Relaxed structures: NaLiMnI4

In NaLiMnI4, a fraction x of the I atoms was replaced by Br. Every composition used one cell of 7 atoms with 4 of these sites, and the atoms and the lattice relaxed.

NaLiMnI4 (I-4), spin-polarized, relaxed in r2SCAN:
{"group": "I-4", "cell": {"a": 6.937, "c": 11.954}, "sites": [["I", "8g", 0.2177, 0.2459, 0.6325], ["Li", "2b", 0, 0, 0.5], ["Mn", "2d", 0, 0.5, 0.75], ["Na", "2a", 0, 0, 0]]}

NaLiMnI4 (I-4), spin-polarized, relaxed in PBEsol:
{"group": "I-4", "cell": {"a": 6.875, "c": 11.644}, "sites": [["I", "8g", 0.2163, 0.2438, 0.6353], ["Li", "2b", 0, 0, 0.5], ["Mn", "2d", 0, 0.5, 0.75], ["Na", "2a", 0, 0, 0]]}

NaLiMnI4 (I-4), spin-polarized, relaxed in r2SCAN+rVV10:
{"group": "I-4", "cell": {"a": 6.782, "c": 11.793}, "sites": [["I", "8g", 0.2262, 0.2374, 0.636], ["Li", "2b", 0, 0, 0.5], ["Mn", "2d", 0, 0.5, 0.75], ["Na", "2a", 0, 0, 0]]}

NaLiMnI4 (I-4), spin-polarized, relaxed in HSE06:
{"group": "I-4", "cell": {"a": 7.001, "c": 12.122}, "sites": [["I", "8g", 0.2128, 0.2491, 0.6296], ["Li", "2b", 0, 0, 0.5], ["Mn", "2d", 0, 0.5, 0.75], ["Na", "2a", 0, 0, 0]]}

NaLiMnI4 (I-4), spin-polarized, relaxed in PBE0-1/3:
{"group": "I-4", "cell": {"a": 6.99, "c": 12.101}, "sites": [["I", "8g", 0.2136, 0.2483, 0.6294], ["Li", "2b", 0, 0, 0.5], ["Mn", "2d", 0, 0.5, 0.75], ["Na", "2a", 0, 0, 0]]}

NaLiMnI3Br (P1), spin-polarized, relaxed in PBEsol:
7
Lattice="3.2869 -3.4634 5.5865 -3.434 3.4188 5.646 -3.3151 -3.4476 -5.5609" pbc="T T T"
I -1.722 -4.923 -1.475
Na -6.652 -0.116 -0.034
I -1.901 -1.745 1.538
Mn -3.376 0.007 2.892
Br -1.777 1.353 4.215
Li -0.147 0.035 5.576
I -1.584 -1.672 7.184

NaLiMnI3Br (P1), spin-polarized, relaxed in r2SCAN+rVV10:
7
Lattice="3.3349 -3.4329 5.5199 -3.3796 3.5119 5.5934 -3.2867 -3.4659 -5.5688" pbc="T T T"
I -1.711 -4.985 -1.45
I -1.803 -1.729 1.497
Mn -3.315 0.083 2.82
Br -1.659 1.467 4.103
Na -3.16 -3.482 5.347
Li -0.113 0.117 5.532
I -1.6 -1.549 7.133

NaLiMnI3Br (P1), spin-polarized, relaxed in HSE06:
7
Lattice="3.3113 -3.498 5.8898 -3.4632 3.4351 5.9437 -3.3634 -3.4874 -5.8527" pbc="T T T"
I -1.73 -4.961 -1.502
Na -6.742 -0.133 -0.009
I -1.941 -1.752 1.562
Mn -3.407 -0.008 3.048
Br -1.834 1.334 4.502
Li -0.149 0.028 5.874
I -1.582 -1.735 7.499

NaLiMnI2Br2 (C2), spin-polarized, relaxed in PBEsol:
{"group": "C2", "cell": {"a": 9.162, "b": 9.25, "c": 6.872, "beta": 129.28}, "sites": [["Br", "4c", 0.2091, 0.4063, 0.4644], ["I", "4c", 0.2374, 0.1505, 0.9646], ["Li", "2a", 0, 0.4637, 0], ["Mn", "2b", 0, 0.2623, 0.5], ["Na", "2a", 0, 0.9104, 0]]}

NaLiMnI2Br2 (C2), spin-polarized, relaxed in r2SCAN+rVV10:
{"group": "C2", "cell": {"a": 9.009, "b": 8.985, "c": 6.918, "beta": 128.76}, "sites": [["Br", "4c", 0.2199, 0.4103, 0.4709], ["I", "4c", 0.2404, 0.1563, 0.9758], ["Li", "2a", 0, 0.4455, 0], ["Mn", "2b", 0, 0.2593, 0.5], ["Na", "2a", 0, 0.9121, 0]]}

NaLiMnIBr3 (P1), spin-polarized, relaxed in PBEsol:
7
Lattice="3.4691 -3.4245 4.8333 -3.4234 3.8247 5.0133 -3.1951 -3.5597 -5.0513" pbc="T T T"
Br -1.492 -4.884 -1.19
I -1.799 -1.617 1.383
Mn -3.338 0.28 2.472
Br -1.699 1.65 3.709
Na -2.958 -3.08 4.309
Li -0.058 0.148 4.882
Br -1.379 -1.542 6.187

NaLiMnBr4 (I-4), spin-polarized, relaxed in PBEsol (doubtful: two programs disagree under PBEsol):
{"group": "I-4", "cell": {"a": 6.505, "c": 10.456}, "sites": [["Br", "8g", 0.2097, 0.2481, 0.6309], ["Li", "2b", 0, 0, 0.5], ["Mn", "2d", 0, 0.5, 0.75], ["Na", "2a", 0, 0, 0]]}

NaLiMnBr4 (I-4), spin-polarized, relaxed in HSE06:
{"group": "I-4", "cell": {"a": 6.532, "c": 11.107}, "sites": [["Br", "8g", 0.2069, 0.2521, 0.6261], ["Li", "2b", 0, 0, 0.5], ["Mn", "2d", 0, 0.5, 0.75], ["Na", "2a", 0, 0, 0]]}
